Computed properties of MoNi2Cu (P-6m2)

MoNi2Cu was built from RuNi2Cu (P-6m2; itself made from Cu by substitution) by replacing Ru by Mo.

Method
VASP relaxed the cell in PBE, with PBE PAW potentials (Ni, Cu, Mo_sv), a 500 eV cutoff, Gaussian smearing of 0.1 eV. A copy was also relaxed with the machine-learned potential PET-OMat-S.

Computing times, on virtual CPUs of a shared server
Method | k-points | One run
PBE (VASP) | 15×15×4 | 64 s on 1 CPU
r2SCAN (VASP) | 15×15×4 | 4.4 min on 1 CPU
PET-OMat-S | n/a | under 1 s on 1 CPU
One run is the wall time to compute the 4-atom cell from scratch, at fixed geometry with those k-points, plus any analysis of its bands, orbitals and charges, which differs between methods.

The properties listed below are for a state with no moment on Ni. The plasma energy is the unscreened one, from the bands' slopes on the Fermi surface, which was sampled on a fine grid of its own, and not on the k-mesh. It is not the plasmon's energy, which is shifted by transitions between bands. Among metals that have been measured, Drude fits to optical data mostly come within 10% of such values for simple and noble metals. They are up to about 40% lower for transition metals and their compounds, and lower still for strongly correlated ones. The mean over directions is a root mean square. The product ρλ of resistivity and mean free path follows from the Fermi surface alone, which was sampled on a fine grid of its own, and not on the k-mesh. It assumes one mean free path λ for all electrons, and gives neither ρ nor λ by itself. The smaller it is, the less resistivity a thin film's or wire's surfaces add. As a guide to real films it is rough: among metals that have been measured, fits to resistivity against thickness match it for some, and are larger for most, at times tenfold. The mean over directions is a harmonic one, and can be far from the value in any one direction: here the values in the basal plane and along c differ by a factor of up to 1.9.

Structure
data_MoNi2Cu
_symmetry_space_group_name_H-M 'P-6m2'
_symmetry_Int_Tables_number 187
_cell_length_a 2.662
_cell_length_b 2.662
_cell_length_c 8.231
_cell_angle_alpha 90
_cell_angle_beta 90
_cell_angle_gamma 120
loop_
_atom_site_label
_atom_site_fract_x
_atom_site_fract_y
_atom_site_fract_z
Ni1 0 0 0.2534
Cu1 0.6667 0.3333 0.5
Mo1 0.6667 0.3333 0

Properties
Formation energy (eV/atom): PBE gives 0.087, PET-OMat-S gives 0.097
Volume per atom (Å³): PBE gives 12.63, PET-OMat-S gives 12.45
Drude plasma energy (mean over directions), in eV: PBE gives 5.27
Resistivity times mean free path, ρλ (mean over directions), in 10⁻¹⁶ Ω m²: PBE gives 8.20

It has no band gap in PBE, and the states at the Fermi level are mainly Ni d and Mo d.

Stability
At 0 K, PET-OMat-S finds no imaginary vibration in a supercell of 64 atoms. In PBE it is unstable against its elements.